Relaxed structures: AgAsSe2

Hydrostatic pressure was applied to AgAsSe2. The atoms and the lattice relaxed at each pressure.

AgAsSe2 (R-3m), unstable to distortion according to a learned potential, relaxed in PBE (our DFT code):
{"group": "R-3m", "cell": {"a": 3.922, "c": 19.651}, "sites": [["Ag", "3b", 0, 0, 0.5], ["As", "3a", 0, 0, 0], ["Se", "6c", 0, 0, 0.2543]]}

AgAsSe2 (R-3m), at 0.5 GPa, relaxed in r2SCAN (our DFT code):
{"group": "R-3m", "cell": {"a": 3.885, "c": 19.541}, "sites": [["Ag", "3b", 0, 0, 0.5], ["As", "3a", 0, 0, 0], ["Se", "6c", 0, 0, 0.2543]]}

AgAsSe2 (R-3m), at 0.5 GPa, relaxed in PBEsol (VASP):
{"group": "R-3m", "cell": {"a": 3.863, "c": 18.991}, "sites": [["Ag", "3b", 0, 0, 0.5], ["As", "3a", 0, 0, 0], ["Se", "6c", 0, 0, 0.2524]]}

AgAsSe2 (R-3m), at 0.5 GPa, relaxed in PBE (our DFT code):
{"group": "R-3m", "cell": {"a": 3.914, "c": 19.586}, "sites": [["Ag", "3b", 0, 0, 0.5], ["As", "3a", 0, 0, 0], ["Se", "6c", 0, 0, 0.2541]]}

AgAsSe2 (R-3m), at 0.5 GPa, relaxed in r2SCAN+D3(BJ) (our DFT code):
{"group": "R-3m", "cell": {"a": 3.863, "c": 19.358}, "sites": [["Ag", "3b", 0, 0, 0.5], ["As", "3a", 0, 0, 0], ["Se", "6c", 0, 0, 0.2539]]}

AgAsSe2 (R-3m), at 1 GPa, relaxed in r2SCAN (our DFT code):
{"group": "R-3m", "cell": {"a": 3.878, "c": 19.484}, "sites": [["Ag", "3b", 0, 0, 0.5], ["As", "3a", 0, 0, 0], ["Se", "6c", 0, 0, 0.2542]]}

AgAsSe2 (R-3m), at 1 GPa, relaxed in PBEsol (VASP):
{"group": "R-3m", "cell": {"a": 3.856, "c": 18.942}, "sites": [["Ag", "3b", 0, 0, 0.5], ["As", "3a", 0, 0, 0], ["Se", "6c", 0, 0, 0.2523]]}

AgAsSe2 (R-3m), at 1 GPa, relaxed in PBE (our DFT code):
{"group": "R-3m", "cell": {"a": 3.906, "c": 19.523}, "sites": [["Ag", "3b", 0, 0, 0.5], ["As", "3a", 0, 0, 0], ["Se", "6c", 0, 0, 0.254]]}

AgAsSe2 (R-3m), at 1 GPa, relaxed in r2SCAN+D3(BJ) (our DFT code):
{"group": "R-3m", "cell": {"a": 3.856, "c": 19.304}, "sites": [["Ag", "3b", 0, 0, 0.5], ["As", "3a", 0, 0, 0], ["Se", "6c", 0, 0, 0.2538]]}

AgAsSe2 (R-3m), at 1.5 GPa, relaxed in r2SCAN (our DFT code):
{"group": "R-3m", "cell": {"a": 3.87, "c": 19.429}, "sites": [["Ag", "3b", 0, 0, 0.5], ["As", "3a", 0, 0, 0], ["Se", "6c", 0, 0, 0.2541]]}

AgAsSe2 (R-3m), at 1.5 GPa, relaxed in PBEsol (VASP):
{"group": "R-3m", "cell": {"a": 3.85, "c": 18.891}, "sites": [["Ag", "3b", 0, 0, 0.5], ["As", "3a", 0, 0, 0], ["Se", "6c", 0, 0, 0.2523]]}

AgAsSe2 (R-3m), at 1.5 GPa, relaxed in PBE (our DFT code):
{"group": "R-3m", "cell": {"a": 3.898, "c": 19.462}, "sites": [["Ag", "3b", 0, 0, 0.5], ["As", "3a", 0, 0, 0], ["Se", "6c", 0, 0, 0.2538]]}

AgAsSe2 (R-3m), at 1.5 GPa, relaxed in r2SCAN+D3(BJ) (our DFT code):
{"group": "R-3m", "cell": {"a": 3.849, "c": 19.253}, "sites": [["Ag", "3b", 0, 0, 0.5], ["As", "3a", 0, 0, 0], ["Se", "6c", 0, 0, 0.2537]]}

AgAsSe2 (R-3m), at 2 GPa, relaxed in r2SCAN (our DFT code):
{"group": "R-3m", "cell": {"a": 3.863, "c": 19.377}, "sites": [["Ag", "3b", 0, 0, 0.5], ["As", "3a", 0, 0, 0], ["Se", "6c", 0, 0, 0.2539]]}

AgAsSe2 (R-3m), at 2 GPa, relaxed in PBEsol (VASP):
{"group": "R-3m", "cell": {"a": 3.844, "c": 18.84}, "sites": [["Ag", "3b", 0, 0, 0.5], ["As", "3a", 0, 0, 0], ["Se", "6c", 0, 0, 0.2522]]}

AgAsSe2 (R-3m), at 2 GPa, relaxed in PBE (our DFT code):
{"group": "R-3m", "cell": {"a": 3.891, "c": 19.402}, "sites": [["Ag", "3b", 0, 0, 0.5], ["As", "3a", 0, 0, 0], ["Se", "6c", 0, 0, 0.2537]]}

AgAsSe2 (R-3m), at 2 GPa, relaxed in r2SCAN+D3(BJ) (our DFT code):
{"group": "R-3m", "cell": {"a": 3.842, "c": 19.204}, "sites": [["Ag", "3b", 0, 0, 0.5], ["As", "3a", 0, 0, 0], ["Se", "6c", 0, 0, 0.2536]]}
